Relaxed structures: CrRh2

Films of CrRh2 with (001) faces were cut to different thicknesses. Each has the bulk's composition, and bare surfaces. The in-plane lattice was held at the bulk's, and all atoms relaxed.

The (001) surface of CrRh2 (I41/amd), 5.6 Å film, spin-polarized, relaxed in PBEsol:
6
Lattice="3.7144 0 0 0 3.7144 0 0 0 16.7997" pbc="T T F"
Rh 1.857 0 6.51
Cr 0 1.857 6.622
Rh 0 0 8.4
Rh 1.857 1.857 8.4
Cr 0 1.857 10.178
Rh 1.857 0 10.29

The (001) surface of CrRh2 (I41/amd), 11.3 Å film, spin-polarized, relaxed in PBEsol:
12
Lattice="3.7144 0 0 0 3.7144 0 0 0 22.4388" pbc="T T F"
Rh 1.857 0 6.513
Cr 0 1.857 6.612
Rh 0 0 8.414
Rh 1.857 1.857 8.407
Cr 0 1.857 10.238
Rh 1.857 0 10.308
Rh 0 0 12.13
Cr 1.857 1.857 12.201
Rh 1.857 0 14.025
Rh 0 1.857 14.032
Cr 1.857 1.857 15.827
Rh 0 0 15.926

The (001) surface of CrRh2 (I41/amd), 16.9 Å film, spin-polarized, relaxed in PBEsol:
18
Lattice="3.7144 0 0 0 3.7144 0 0 0 28.0779" pbc="T T F"
Rh 1.857 0 6.516
Cr 0 1.857 6.607
Rh 0 0 8.415
Rh 1.857 1.857 8.407
Cr 0 1.857 10.234
Rh 1.857 0 10.313
Rh 0 0 12.146
Cr 1.857 1.857 12.191
Rh 1.857 0 14.038
Rh 0 1.857 14.04
Rh 0 0 15.932
Cr 1.857 1.857 15.887
Cr 1.857 0 17.843
Rh 0 1.857 17.765
Rh 0 0 19.663
Rh 1.857 1.857 19.671
Cr 1.857 0 21.471
Rh 0 1.857 21.561

The (001) surface of CrRh2 (I41/amd), 22.6 Å film, spin-polarized, relaxed in PBEsol:
24
Lattice="3.7144 0 0 0 3.7144 0 0 0 33.717" pbc="T T F"
Rh 1.857 0 6.517
Cr 0 1.857 6.609
Rh 0 0 8.415
Rh 1.857 1.857 8.407
Cr 0 1.857 10.235
Rh 1.857 0 10.314
Rh 0 0 12.144
Cr 1.857 1.857 12.189
Rh 1.857 0 14.035
Rh 0 1.857 14.042
Rh 0 0 15.937
Cr 1.857 1.857 15.883
Cr 1.857 0 17.834
Rh 0 1.857 17.78
Rh 0 0 19.675
Rh 1.857 1.857 19.682
Cr 1.857 0 21.528
Rh 0 1.857 21.573
Rh 1.857 1.857 23.403
Cr 0 0 23.482
Rh 1.857 0 25.31
Rh 0 1.857 25.302
Cr 0 0 27.108
Rh 1.857 1.857 27.2
